Relaxed structures: GaInAsBi

Films of GaInAsBi with (11-20) faces were cut to different thicknesses. Each has the bulk's composition, and bare surfaces. Indices refer to the conventional cell of the ordered crystal (R3m). The in-plane lattice was held at the bulk's, and all atoms relaxed.

The (11-20) surface of GaInAsBi (R3m), 4.5 Å film, relaxed in PBE (VASP):
8
Lattice="7.7204 -0.0037 0 -2.5858 7.2997 0 0 0 15.2344" pbc="T T F"
Bi -1.209 6.188 6.085
As 4.153 2.664 6.324
In 3.744 0.203 7.278
Ga 6.157 3.711 7.304
Ga 7.45 0.061 7.931
In 2.451 3.853 7.956
As 2.86 6.314 8.911
Bi 0.084 2.538 9.149

The (11-20) surface of GaInAsBi (R3m), 6.7 Å film, relaxed in PBE (VASP):
12
Lattice="7.7204 -0.0037 0 -2.5858 7.2997 0 0 0 17.4688" pbc="T T F"
Bi -1.454 6.385 6.179
As 3.948 2.786 6.321
In 3.763 0.189 6.94
Ga 6.129 3.728 6.933
Bi 0.134 2.54 8.734
In 2.942 3.566 8.734
As 2.831 6.3 8.734
Ga -2.449 7.019 8.734
In 3.763 0.189 10.529
Ga 6.129 3.728 10.536
As 3.948 2.786 11.148
Bi -1.454 6.385 11.289

The (11-20) surface of GaInAsBi (R3m), 8.9 Å film, relaxed in PBE (VASP):
16
Lattice="7.7204 -0.0037 0 -2.5858 7.2997 0 0 0 19.7033" pbc="T T F"
Bi -1.425 6.355 6.075
As 3.952 2.781 6.337
Ga 6.092 3.768 7.039
In 3.686 0.217 7.079
Ga 5.143 7.132 8.495
In 2.832 3.631 8.633
As 2.779 6.343 8.799
Bi 0.048 2.605 8.876
Bi -1.245 6.255 10.828
As 4.072 2.693 10.904
In 1.539 7.281 11.07
Ga 6.436 3.482 11.208
In 2.393 3.867 12.624
Ga 7.385 0.118 12.664
As 2.659 6.431 13.366
Bi -0.132 2.705 13.628
